NaCdP (P4/nmm)

This crystal was built from NaBeP (P4/nmm) by replacing Be by Cd.

HSE06: hybrid DFT (VASP), gave the structure
r2SCAN: meta-GGA DFT (VASP), relaxed for itself

Computing times, on virtual CPUs of a shared Intel Xeon server
Method | k-points | One run
HSE06 (VASP) | 5×5×3 | not given
r2SCAN (VASP) | 6×6×4 | not given
rSCAN (Quantum ESPRESSO) | 6×6×4 | 4.1 min on 2 CPUs
LC-ωPBE (VASP) | 3×3×2 | not given
One run is the wall time to compute the 6-atom cell from scratch, at fixed geometry with those k-points, plus any analysis of its bands, orbitals and charges, which differs between methods. Semilocal runs correct the energies, forces and stresses of HSE06 (VASP) for a coarse k-mesh, and a single run's time leaves them out.

The formation energy's elemental references include orthorhombic P. A mobility here is the drift mobility that phonons alone allow, with no impurities, defects or alloy disorder; a Hall mobility can be 0.6 to 2 times that. It is from the Boltzmann equation at its own method's geometry, with bands fitted to a separate HSE06 run and spin–orbit coupling added. The phonons and couplings are PBEsol's, as the program for them takes no meta-GGA. The phonons are adjusted to match the speeds of sound and zone-centre vibrations of that method, and PBEsol's permittivity is lowered by a rule tuned to measured ones. In tests with r2SCAN the mobility was 0.7 to 1.2 times the highest measured one for the purest crystals (Si, Ge, GaAs and InP). Across 33 crystals this ratio was typically 1.3, as it was with PBEsol, and between 0.8 and 5 in four cases out of five. A change of under about 10% can be numerical.

Property | Method and value
Band gap (eV) | HSE06 gives 0.95, r2SCAN gives 0.76
Formation energy (eV/atom) | HSE06 gives −0.348, r2SCAN gives −0.407
Volume per atom (Å³) | HSE06 gives 22.22, r2SCAN gives 22.03
Electron mobility at 300 K (mean over directions), in cm²/(V s) | r2SCAN gives 811

In HSE06 the gap is direct; the valence edge is mainly P p; the conduction edge is mainly P s and Na s. LC-ωPBE typically makes a semiconductor's gap 4.5 eV too wide. The hybrid LC-ωPBE in the program VASP disagrees on the band gap, giving 5.59 eV. AK13 in the program VASP disagrees on the band gap, giving 2.10 eV. LAK in the program VASP has no result, as its relaxation didn't settle in 14 steps.

At 0 K, PBEsol in the program Quantum ESPRESSO finds no imaginary vibration at the zone centre.

{"space_group": "P4/nmm (No. 129, origin choice 1)", "abc_angstrom": [4.341, 4.341, 7.076], "angles": [90, 90, 90], "sites": [["Cd", "2a", 0, 0, 0], ["Na", "2c", 0.5, 0, 0.3626], ["P", "2c", 0, 0.5, 0.2281]]}